Crystal record: IrCo2PdSi8 (P4/mmm)

This crystal was modelled from RuCo2NiSi8 (P4/mmm; itself made from NiSi2 by substitution) by replacing Ni by Pd, then replacing Ru by Ir.

The geometry is from PBE (VASP, 450 eV cutoff) under symmetry constraints. Values from the machine-learned potential MACE-MPA-0 follow a separate relaxation.

Computing times, on virtual CPUs of a shared server
Method | k-points | One run
PBE (VASP) | 8×8×3 | not given
r2SCAN (GPAW) | 8×8×3 | 3.7 min on 8 CPUs
MACE-MPA-0 | n/a | under 1 s on 1 CPU
One run is the wall time to compute the 12-atom cell from scratch, at fixed geometry with those k-points, plus any analysis of its bands, orbitals and charges, which differs between methods.

The density of states is a broadened average over interpolated bands, and can be 20% or more from the value at the Fermi level itself. The properties listed below are for a state with no moment on Co.

Property | PBE | MACE-MPA-0
Formation energy (eV/atom) | −0.419 | −0.416
Volume per atom (Å³) | 14.32 | 14.30
Bulk modulus (GPa) | n/a | 161
Density of states within 0.4 eV of E_F (states/eV per atom) | 0.28 | n/a

It has no band gap in PBE.

At 0 K, MACE-MPA-0 finds it unstable, with imaginary vibration in a supercell of 48 atoms (down to 54i cm⁻¹).

The crystal is tetragonal (P4/mmm). Its primitive cell in extended XYZ format, in Å:
12
Lattice="3.8469 0 0 0 3.8469 0 0 0 11.6126" pbc="T T T"
Si 0 1.923 7.355
Si 0 1.923 4.258
Si 1.923 0 4.258
Si 1.923 0 1.624
Si 0 1.923 1.624
Si 0 1.923 9.989
Si 1.923 0 9.989
Si 1.923 0 7.355
Co 0 0 8.707
Co 0 0 2.906
Pd 1.923 1.923 0
Ir 1.923 1.923 5.806